CaS2O7 (P-1)

CaS2O7 was modelled from MgS2O7 (P-1) by replacing Mg by Cd, then replacing Cd by Ca.

How was it computed?
PBEsol: plane-wave DFT (VASP), gave the structure
HSE06: hybrid DFT (VASP), at the PBEsol geometry
SevenNet-l3i5: machine-learned potential, relaxed for itself

Computing times, on virtual CPUs of a shared AMD EPYC server
Method | k-points | One run
PBEsol (VASP) | 4×3×3 | 4.9 min on 2 CPUs
r2SCAN (VASP) | 4×3×3 | 5.8 min on 6 CPUs
HSE06 (VASP) | 3×2×2 | 5.8 min on 16 CPUs
HSE06+BSE (VASP) | 4×3×2 | 22 min on 16 CPUs
SevenNet-l3i5 | n/a | under 1 s on 1 CPU
One run is the wall time to compute the 20-atom cell from scratch, at fixed geometry with those k-points, plus any analysis of its bands, orbitals and charges, which differs between methods. The time of a method with +BSE in its name includes its semilocal bands and screening, but not the run whose gap it borrows.

The formation energy's elemental references include the S8 molecule.

Where are the atoms?
data_CaS2O7
_symmetry_space_group_name_H-M 'P-1'
_symmetry_Int_Tables_number 2
_cell_length_a 5.327
_cell_length_b 7.388
_cell_length_c 9.045
_cell_angle_alpha 92.66
_cell_angle_beta 96.3
_cell_angle_gamma 107.13
loop_
_atom_site_label
_atom_site_fract_x
_atom_site_fract_y
_atom_site_fract_z
O1 0.076 0.7921 0.1694
O2 0.1616 0.3202 0.6217
O3 0.8497 0.1619 0.1811
O4 0.7842 0.4755 0.1443
O5 0.1999 0.5606 0.3199
O6 0.4277 0.1927 0.0711
O7 0.5768 0.2752 0.3379
Ca1 0 0 0
Ca2 0.5 0.5 0.5
S1 0.0077 0.36 0.735
S2 0.6491 0.2576 0.1888

Ca has 6 O at 2.31 to 2.33 Å; S has 4 O at 1.45 to 1.65 Å.

What does the calculation predict?
Property | Method and value
Band gap (eV) | PBEsol gives 5.73, HSE06 gives 7.63
Formation energy (eV/atom) | PBEsol gives −1.923, SevenNet-l3i5 gives −1.799
Volume per atom (Å³) | PBEsol gives 16.85, SevenNet-l3i5 gives 17.47
Harmonic-mean electron mass (m_e) | PBEsol gives 0.688

In PBEsol the gap is nearly direct; the valence edge is mainly O p. Excitons were added by the Bethe-Salpeter equation (HSE06+BSE, in VASP), on r2SCAN bands moved rigidly to the gap of HSE06. In tests, such excitons' binding energies lay 10 to 90% above those of published calculations. The ions are held still. In a polar crystal their screening weakens the real binding, at times severalfold if it is well under 1 eV. The equation's k-mesh and limited bands can put its refractive index 5% off, or 10% near the absorption edge. HSE06's gap is often 1 to 3 eV too narrow in a wide-gap crystal, and about 1 eV in a thin film, which puts the excitons too low by as much, and an index up to 15% too high. In HSE06+BSE, the lowest direct exciton's binding energy is 2.74 eV, the lowest bright exciton's energy is 6.04 eV and the mean refractive index at 589 nm is 1.55. The binding energy counts from the smallest direct gap, and that exciton is dark or weak.